Orthorhombic W3MoO12 from first principles

The starting structure is that of WO3 (Pm-3m), with 1/4 of the W replaced by Mo in one ordered arrangement.

How was it computed?
Structure relaxed by PBE in the program GPAW. Relaxed separately: the machine-learned potential CHGNet 0.3.0.

Computing times, on virtual CPUs of a shared server
Method | k-points | One run
PBE (GPAW) | 7×5×3 | 3.7 min on 8 CPUs
CHGNet 0.3.0 | n/a | under 1 s on 1 CPU
One run is the wall time to compute the 16-atom cell from scratch, at fixed geometry with those k-points, plus any analysis of its bands, orbitals and charges, which differs between methods.

A machine-learned potential finds that this structure, once disturbed, distorts and gains at least 10 meV per atom. Spin-orbit coupling is left out of the properties listed below, though the crystal holds W.

Where are the atoms?
The crystal is orthorhombic (Pmmm). Its primitive cell in POSCAR format:
W3MoO12
1.0
3.8241 0 0
0 0 -5.4084
0 10.8141 0
O Mo W
12 1 3
Direct
0 0.2501 0.1252
0 0.2501 0.8748
0.5 0 0
0 0.7499 0.8748
0 0.7505 0.6246
0.5 0.5 0.749
0 0.2495 0.6246
0 0.2495 0.3754
0.5 0 0.5
0 0.7505 0.3754
0 0.7499 0.1252
0.5 0.5 0.251
0 0 0.5
0 0 0
0 0.5 0.7494
0 0.5 0.2506

Mo has 6 O at 1.91 Å; W has 6 O at 1.91 Å.

What does the calculation predict?
Property | Method and value
Band gap (eV) | PBE gives 0.37
Formation energy (eV/atom) | PBE gives −2.052
Volume per atom (Å³) | PBE gives 13.98, CHGNet 0.3.0 gives 14.38

In PBE the gap is nearly direct; the valence edge is mainly O p; the conduction edge is mainly W d and Mo d.

What is known of its stability?
At 0 K, CHGNet 0.3.0 finds it unstable, with imaginary vibration at the zone centre (down to 201i cm⁻¹).